Relaxed structures: Sr5Ca2

One point defect at a time was put into Sr5Ca2: Ca vacancy; Sr vacancy (site 3 of 3); O interstitial. The perfect cell has 28 atoms. Its lattice was held, and the atoms relaxed.

A neutral Ca vacancy in Sr5Ca2 (C2/m), 28-atom cell, relaxed in r2SCAN:
27
Lattice="-1.3486 5.9315 9.3192 -1.3486 -5.9315 9.3192 13.3204 0 0.0119" pbc="T T T"
Sr 9.351 0 1.311
Sr 1.25 0 4.018
Sr 4.028 -2.921 5.331
Sr 10.696 0 5.346
Sr 4.028 2.921 5.331
Ca 0.019 -2.967 6.62
Ca 0.019 2.967 6.62
Ca 6.691 0 6.717
Sr 9.303 -2.969 7.988
Sr 9.303 2.969 7.988
Sr 2.63 0 8.053
Sr 5.313 -2.961 9.295
Sr 11.944 0 9.345
Sr 5.313 2.961 9.295
Sr 1.298 -2.984 10.653
Sr 7.946 0 10.697
Sr 1.298 2.984 10.653
Ca 10.62 -2.977 12.034
Ca 3.962 0 12.038
Ca 10.62 2.977 12.034
Sr 6.6 -3.004 13.323
Sr -0.029 0 13.299
Sr 6.6 3.004 13.323
Sr 9.35 0 14.637
Ca 5.313 0 15.891
Sr 1.302 0 17.26
Sr 10.611 0 18.629

A neutral Ca vacancy in Sr5Ca2 (C2/m), 28-atom cell, relaxed in PBEsol:
27
Lattice="-1.3197 5.7775 9.0759 -1.3197 -5.7775 9.0759 12.9451 0 -0.0014" pbc="T T T"
Sr 9.07 0 1.274
Sr 1.234 0 3.904
Sr 3.902 -2.853 5.186
Sr 10.389 0 5.193
Sr 3.902 2.853 5.186
Ca 0.008 -2.89 6.453
Ca 6.481 0 6.517
Ca 0.008 2.89 6.453
Sr 9.034 -2.89 7.768
Sr 2.554 0 7.831
Sr 9.034 2.89 7.768
Sr 5.155 -2.888 9.05
Sr 5.155 2.888 9.05
Sr 11.61 0 9.09
Sr 1.264 -2.911 10.377
Sr 7.714 0 10.4
Sr 1.264 2.911 10.377
Ca 10.313 -2.902 11.702
Ca 3.843 0 11.71
Ca 10.313 2.902 11.702
Sr 6.395 -2.931 12.962
Sr -0.041 0 12.959
Sr 6.395 2.931 12.962
Sr 9.055 0 14.241
Ca 5.144 0 15.475
Sr 1.256 0 16.826
Sr 10.29 0 18.131

A neutral Sr vacancy (site 3 of 3) in Sr5Ca2 (C2/m), 28-atom cell, relaxed in r2SCAN:
27
Lattice="-1.3486 5.9315 9.3192 -1.3486 -5.9315 9.3192 13.3204 0 0.0119" pbc="T T T"
Sr 0.029 0 0.018
Sr 9.284 0 1.3
Ca 5.322 0 2.626
Sr 1.291 0 4.047
Sr 3.99 -2.893 5.342
Sr 10.662 0 5.275
Sr 3.99 2.893 5.342
Ca 6.741 0 6.546
Ca -0.036 -3 6.616
Ca -0.036 3 6.616
Sr 9.311 -2.946 7.999
Sr 9.311 2.946 7.999
Sr 5.27 -2.796 9.296
Sr -1.271 0 9.266
Sr 5.27 2.796 9.296
Sr 1.337 -2.919 10.658
Sr 8.048 0 10.681
Sr 1.337 2.919 10.658
Ca 10.664 -2.964 12.031
Ca 10.664 2.964 12.031
Ca 3.965 0 12.17
Sr 6.576 -2.954 13.302
Sr 6.576 2.954 13.302
Sr -0.075 0 13.378
Sr 9.286 0 14.676
Ca 5.26 0 15.993
Sr 1.334 0 17.32

A neutral Sr vacancy (site 3 of 3) in Sr5Ca2 (C2/m), 28-atom cell, relaxed in PBEsol:
27
Lattice="-1.3197 5.7775 9.0759 -1.3197 -5.7775 9.0759 12.9451 0 -0.0014" pbc="T T T"
Sr 0.026 0 0.016
Sr 9.018 0 1.26
Ca 5.169 0 2.555
Sr 1.262 0 3.942
Sr 10.349 0 5.133
Sr 3.87 -2.826 5.198
Sr 3.87 2.826 5.198
Ca 6.523 0 6.383
Ca -0.03 -2.908 6.451
Ca -0.03 2.908 6.451
Sr 9.042 -2.871 7.778
Sr 9.042 2.871 7.778
Sr 5.107 -2.734 9.046
Sr -1.247 0 9.027
Sr 5.107 2.734 9.046
Sr 1.285 -2.844 10.373
Sr 7.802 0 10.391
Sr 1.285 2.844 10.373
Ca 10.353 -2.888 11.701
Ca 10.353 2.888 11.701
Ca 3.841 0 11.817
Sr 6.385 -2.878 12.95
Sr -0.075 0 13.024
Sr 6.385 2.878 12.95
Sr 9.019 0 14.278
Ca 5.095 0 15.565
Sr 1.277 0 16.865

A neutral O interstitial in Sr5Ca2 (C2/m), 28-atom cell, relaxed in r2SCAN:
29
Lattice="-1.3486 5.9315 9.3192 -1.3486 -5.9315 9.3192 13.3204 0 0.0119" pbc="T T T"
Sr 9.104 0.169 1.315
Ca 5.546 0.221 2.562
Sr 1.326 0.054 3.944
Sr 4.057 -2.879 5.266
Sr 10.706 0.07 5.291
Sr 3.958 3.015 5.301
Ca -0.028 -2.906 6.527
Ca 6.648 0.016 6.635
Ca -0.014 3.022 6.564
Sr 9.331 -2.914 7.895
Sr 9.241 3.038 7.903
Sr 2.619 0.001 7.978
Sr 5.263 2.977 9.241
Sr 11.885 -5.89 9.266
Sr 11.932 0.1 9.279
Sr 5.324 -3.069 9.439
Sr 1.214 -2.914 10.579
Sr 7.97 0.071 10.59
Sr 1.314 3.077 10.583
O 5.877 -4.466 11.275
Ca 10.642 -2.918 11.966
Ca 3.913 0.066 11.97
Ca 10.593 3.059 11.967
Sr 6.524 -3.066 13.082
Sr -0.06 0.093 13.223
Sr 6.622 2.979 13.275
Sr 9.333 0.004 14.543
Ca 5.286 0.016 15.801
Sr 1.23 0.077 17.184

A neutral O interstitial in Sr5Ca2 (C2/m), 28-atom cell, relaxed in PBEsol:
29
Lattice="-1.3197 5.7775 9.0759 -1.3197 -5.7775 9.0759 12.9451 0 -0.0014" pbc="T T T"
Sr 8.881 0.143 1.265
Ca 5.348 0.187 2.497
Sr 1.277 0.054 3.83
Sr 3.913 -2.815 5.118
Sr 10.392 0.059 5.141
Sr 3.837 2.945 5.145
Ca -0.032 -2.832 6.367
Ca 6.449 0.02 6.448
Ca -0.029 2.943 6.392
Sr 9.059 -2.834 7.69
Sr 2.539 0.017 7.742
Sr 8.992 2.952 7.693
Sr 11.563 -5.731 9.012
Sr 11.594 0.087 9.022
Sr 5.115 2.902 8.986
Sr 5.159 -2.966 9.155
Sr 1.179 -2.829 10.296
Sr 7.734 0.073 10.31
Sr 1.26 2.982 10.302
O 5.693 -4.356 10.975
Ca 10.329 -2.838 11.64
Ca 3.8 0.072 11.638
Ca 10.292 2.971 11.641
Sr 6.341 -2.963 12.762
Sr -0.074 0.083 12.883
Sr 6.417 2.901 12.925
Sr 9.047 0.017 14.169
Ca 5.117 0.022 15.396
Sr 1.186 0.065 16.739
